Relaxed structures: Pb3Sn2CdTe6

Hydrostatic pressure was applied to Pb3Sn2CdTe6. The atoms and the lattice relaxed at each pressure.

Pb3Sn2CdTe6 (C2/m), relaxed in HSE06 (VASP):
{"group": "C2/m", "cell": {"a": 19.691, "b": 4.52, "c": 9.042, "beta": 103.7}, "sites": [["Cd", "2c", 0, 0, 0.5], ["Pb", "2a", 0, 0, 0], ["Pb", "4i", 0.1667, 0.5, 0.3334], ["Sn", "4i", 0.1654, 0.5, 0.8312], ["Te", "4i", 0.0005, 0.5, 0.7363], ["Te", "4i", 0.1601, 0, 0.5852], ["Te", "4i", 0.1686, 0, 0.079]]}

Pb3Sn2CdTe6 (C2/m), relaxed in SOGGA11 (VASP):
{"group": "C2/m", "cell": {"a": 19.524, "b": 4.47, "c": 8.918, "beta": 103.87}, "sites": [["Cd", "2c", 0, 0, 0.5], ["Pb", "2a", 0, 0, 0], ["Pb", "4i", 0.1668, 0.5, 0.3331], ["Sn", "4i", 0.1656, 0.5, 0.8318], ["Te", "4i", 0.0017, 0.5, 0.7368], ["Te", "4i", 0.1622, 0, 0.5878], ["Te", "4i", 0.1694, 0, 0.0772]]}

Pb3Sn2CdTe6 (C2/m), at 0.5 GPa, relaxed in HSE06 (VASP):
{"group": "C2/m", "cell": {"a": 19.627, "b": 4.502, "c": 9.008, "beta": 103.76}, "sites": [["Cd", "2c", 0, 0, 0.5], ["Pb", "2a", 0, 0, 0], ["Pb", "4i", 0.1669, 0.5, 0.3338], ["Sn", "4i", 0.1655, 0.5, 0.8317], ["Te", "4i", 0.0005, 0.5, 0.7362], ["Te", "4i", 0.1603, 0, 0.5855], ["Te", "4i", 0.1687, 0, 0.0791]]}

Pb3Sn2CdTe6 (C2/m), at 0.5 GPa, relaxed in PBEsol (VASP):
{"group": "C2/m", "cell": {"a": 19.446, "b": 4.456, "c": 8.899, "beta": 103.76}, "sites": [["Cd", "2c", 0, 0, 0.5], ["Pb", "2a", 0, 0, 0], ["Pb", "4i", 0.1671, 0.5, 0.3333], ["Sn", "4i", 0.1648, 0.5, 0.8314], ["Te", "4i", 0.0006, 0.5, 0.7346], ["Te", "4i", 0.1607, 0, 0.5854], ["Te", "4i", 0.1685, 0, 0.0787]]}

Pb3Sn2CdTe6 (C2/m), at 0.5 GPa, relaxed in r2SCAN (VASP):
{"group": "C2/m", "cell": {"a": 19.693, "b": 4.516, "c": 9.029, "beta": 103.71}, "sites": [["Cd", "2c", 0, 0, 0.5], ["Pb", "2a", 0, 0, 0], ["Pb", "4i", 0.1666, 0.5, 0.3329], ["Sn", "4i", 0.1648, 0.5, 0.8309], ["Te", "4i", 0.0006, 0.5, 0.7358], ["Te", "4i", 0.1603, 0, 0.5855], ["Te", "4i", 0.1685, 0, 0.079]]}

Pb3Sn2CdTe6 (C2/m), at 0.5 GPa, relaxed in SOGGA11 (VASP):
{"group": "C2/m", "cell": {"a": 19.462, "b": 4.457, "c": 8.889, "beta": 103.89}, "sites": [["Cd", "2c", 0, 0, 0.5], ["Pb", "2a", 0, 0, 0], ["Pb", "4i", 0.1668, 0.5, 0.3331], ["Sn", "4i", 0.1656, 0.5, 0.8317], ["Te", "4i", 0.0017, 0.5, 0.7369], ["Te", "4i", 0.1622, 0, 0.5877], ["Te", "4i", 0.1694, 0, 0.0772]]}

Pb3Sn2CdTe6 (C2/m), at 1 GPa, relaxed in HSE06 (VASP):
{"group": "C2/m", "cell": {"a": 19.562, "b": 4.486, "c": 8.975, "beta": 103.78}, "sites": [["Cd", "2c", 0, 0, 0.5], ["Pb", "2a", 0, 0, 0], ["Pb", "4i", 0.1671, 0.5, 0.3339], ["Sn", "4i", 0.1655, 0.5, 0.8317], ["Te", "4i", 0.0005, 0.5, 0.7361], ["Te", "4i", 0.1605, 0, 0.5855], ["Te", "4i", 0.1687, 0, 0.079]]}

Pb3Sn2CdTe6 (C2/m), at 1 GPa, relaxed in PBEsol (VASP):
{"group": "C2/m", "cell": {"a": 19.384, "b": 4.442, "c": 8.869, "beta": 103.79}, "sites": [["Cd", "2c", 0, 0, 0.5], ["Pb", "2a", 0, 0, 0], ["Pb", "4i", 0.1672, 0.5, 0.3332], ["Sn", "4i", 0.1648, 0.5, 0.8314], ["Te", "4i", 0.0006, 0.5, 0.7346], ["Te", "4i", 0.1607, 0, 0.5855], ["Te", "4i", 0.1686, 0, 0.0787]]}

Pb3Sn2CdTe6 (C2/m), at 1 GPa, relaxed in r2SCAN (VASP):
{"group": "C2/m", "cell": {"a": 19.627, "b": 4.5, "c": 8.997, "beta": 103.72}, "sites": [["Cd", "2c", 0, 0, 0.5], ["Pb", "2a", 0, 0, 0], ["Pb", "4i", 0.1667, 0.5, 0.333], ["Sn", "4i", 0.1649, 0.5, 0.8311], ["Te", "4i", 0.0007, 0.5, 0.7357], ["Te", "4i", 0.1605, 0, 0.5856], ["Te", "4i", 0.1685, 0, 0.079]]}

Pb3Sn2CdTe6 (C2/m), at 1 GPa, relaxed in SOGGA11 (VASP):
{"group": "C2/m", "cell": {"a": 19.403, "b": 4.444, "c": 8.857, "beta": 103.93}, "sites": [["Cd", "2c", 0, 0, 0.5], ["Pb", "2a", 0, 0, 0], ["Pb", "4i", 0.1668, 0.5, 0.333], ["Sn", "4i", 0.1653, 0.5, 0.8318], ["Te", "4i", 0.0016, 0.5, 0.737], ["Te", "4i", 0.1621, 0, 0.5877], ["Te", "4i", 0.1694, 0, 0.0774]]}

Pb3Sn2CdTe6 (C2/m), at 1.5 GPa, relaxed in HSE06 (VASP):
{"group": "C2/m", "cell": {"a": 19.497, "b": 4.471, "c": 8.944, "beta": 103.75}, "sites": [["Cd", "2c", 0, 0, 0.5], ["Pb", "2a", 0, 0, 0], ["Pb", "4i", 0.1672, 0.5, 0.3338], ["Sn", "4i", 0.1655, 0.5, 0.8316], ["Te", "4i", 0.0005, 0.5, 0.736], ["Te", "4i", 0.1606, 0, 0.5854], ["Te", "4i", 0.1687, 0, 0.0787]]}

Pb3Sn2CdTe6 (C2/m), at 1.5 GPa, relaxed in PBEsol (VASP):
{"group": "C2/m", "cell": {"a": 19.325, "b": 4.428, "c": 8.84, "beta": 103.8}, "sites": [["Cd", "2c", 0, 0, 0.5], ["Pb", "2a", 0, 0, 0], ["Pb", "4i", 0.1672, 0.5, 0.3333], ["Sn", "4i", 0.1648, 0.5, 0.8314], ["Te", "4i", 0.0006, 0.5, 0.7346], ["Te", "4i", 0.1608, 0, 0.5855], ["Te", "4i", 0.1686, 0, 0.0786]]}

Pb3Sn2CdTe6 (C2/m), at 1.5 GPa, relaxed in r2SCAN (VASP):
{"group": "C2/m", "cell": {"a": 19.567, "b": 4.485, "c": 8.966, "beta": 103.76}, "sites": [["Cd", "2c", 0, 0, 0.5], ["Pb", "2a", 0, 0, 0], ["Pb", "4i", 0.1668, 0.5, 0.3332], ["Sn", "4i", 0.1649, 0.5, 0.8313], ["Te", "4i", 0.0007, 0.5, 0.7357], ["Te", "4i", 0.1605, 0, 0.5857], ["Te", "4i", 0.1685, 0, 0.079]]}

Pb3Sn2CdTe6 (C2/m), at 1.5 GPa, relaxed in SOGGA11 (VASP):
{"group": "C2/m", "cell": {"a": 19.348, "b": 4.431, "c": 8.83, "beta": 103.94}, "sites": [["Cd", "2c", 0, 0, 0.5], ["Pb", "2a", 0, 0, 0], ["Pb", "4i", 0.1667, 0.5, 0.333], ["Sn", "4i", 0.1655, 0.5, 0.8318], ["Te", "4i", 0.0016, 0.5, 0.737], ["Te", "4i", 0.1623, 0, 0.5876], ["Te", "4i", 0.1694, 0, 0.0773]]}
